Relaxed structures: ZrC

In ZrC, a fraction x of the Zr atoms was replaced by V. Every composition used one cell of 6 atoms with 3 of these sites, and the atoms and the lattice relaxed.

ZrC (I4/mmm), relaxed in PBEsol (VASP):
{"group": "I4/mmm", "cell": {"a": 3.303, "c": 4.671}, "sites": [["C", "2b", 0, 0, 0.5], ["Zr", "2a", 0, 0, 0]]}

VC (Immm), relaxed in PBEsol (VASP):
{"group": "Immm", "cell": {"a": 2.91, "b": 2.914, "c": 4.121}, "sites": [["C", "2c", 0, 0, 0.5], ["V", "2a", 0, 0, 0]]}
